Relaxed structures: MgTe

One point defect at a time was put into MgTe: Mg vacancy; Te vacancy; H interstitial. The perfect cell has 36 atoms. Its lattice was held, and the atoms relaxed.

A neutral Mg vacancy in MgTe (P63mc), 36-atom cell, spin-polarized, relaxed in r2SCAN (VASP):
{"group": "R3m", "cell": {"a": 13.72, "c": 22.36}, "sites": [["Mg", "3a", 0, 0, 0.5541], ["Mg", "3a", 0, 0, 0.889], ["Mg", "9b", 0.2195, 0.1097, 0.3852], ["Mg", "9b", 0.2213, 0.1107, 0.0564], ["Mg", "9b", 0.2218, 0.1109, 0.7214], ["Mg", "18c", 0.0018, 0.3335, 0.2217], ["Te", "3a", 0, 0, 0.014], ["Te", "3a", 0, 0, 0.3402], ["Te", "3a", 0, 0, 0.6796], ["Te", "9b", 0.221, 0.1105, 0.5116], ["Te", "9b", 0.2219, 0.1109, 0.8469], ["Te", "9b", 0.2219, 0.111, 0.1816], ["Te", "18c", 0.0003, 0.3343, 0.3471]]}

A neutral Te vacancy in MgTe (P63mc), 36-atom cell, relaxed in r2SCAN (VASP):
{"group": "R3m", "cell": {"a": 13.72, "c": 22.36}, "sites": [["Mg", "3a", 0, 0, 0.2209], ["Mg", "3a", 0, 0, 0.5552], ["Mg", "3a", 0, 0, 0.9087], ["Mg", "9b", 0.1992, 0.0996, 0.0473], ["Mg", "9b", 0.2209, 0.1104, 0.7242], ["Mg", "9b", 0.2219, 0.4437, 0.0542], ["Mg", "18c", 0.0023, 0.3347, 0.8869], ["Te", "3a", 0, 0, 0.3462], ["Te", "3a", 0, 0, 0.6807], ["Te", "9b", 0.2159, 0.108, 0.8512], ["Te", "9b", 0.2188, 0.1094, 0.1746], ["Te", "9b", 0.2221, 0.111, 0.5132], ["Te", "18c", 0.0035, 0.336, 0.6799]]}

A neutral H interstitial in MgTe (P63mc), 36-atom cell, spin-polarized, relaxed in r2SCAN (VASP):
{"group": "R3m", "cell": {"a": 13.72, "c": 22.36}, "sites": [["H", "3a", 0, 0, 0.8609], ["Mg", "9b", 0.0824, 0.1648, 0.8422], ["Mg", "9b", 0.1088, 0.2176, 0.4989], ["Mg", "9b", 0.1091, 0.2182, 0.1637], ["Mg", "9b", 0.221, 0.1105, 0.3315], ["Mg", "9b", 0.2217, 0.4435, 0.6733], ["Mg", "9b", 0.2218, 0.4435, 0.3272], ["Te", "9b", 0.1082, 0.5541, 0.2901], ["Te", "9b", 0.1101, 0.2201, 0.9633], ["Te", "9b", 0.1103, 0.2207, 0.2891], ["Te", "9b", 0.2143, 0.4287, 0.7972], ["Te", "9b", 0.2161, 0.4322, 0.4513], ["Te", "9b", 0.2215, 0.443, 0.1237]]}

A neutral H interstitial in MgTe (P63mc), 36-atom cell, spin-polarized, relaxed in PBEsol (VASP) (doubtful):
{"group": "R3m", "cell": {"a": 13.687, "c": 22.244}, "sites": [["H", "3a", 0, 0, 0.1955], ["Mg", "9b", 0.0834, 0.1667, 0.1753], ["Mg", "9b", 0.108, 0.216, 0.4953], ["Mg", "9b", 0.1091, 0.2182, 0.8315], ["Mg", "9b", 0.2209, 0.1104, 0.6644], ["Mg", "9b", 0.2216, 0.4432, 0.0082], ["Mg", "9b", 0.222, 0.4439, 0.6595], ["Te", "9b", 0.1069, 0.5535, 0.6232], ["Te", "9b", 0.1097, 0.2195, 0.2979], ["Te", "9b", 0.1103, 0.2206, 0.6217], ["Te", "9b", 0.2119, 0.4239, 0.1327], ["Te", "9b", 0.2164, 0.4327, 0.7841], ["Te", "9b", 0.2212, 0.4423, 0.4571]]}
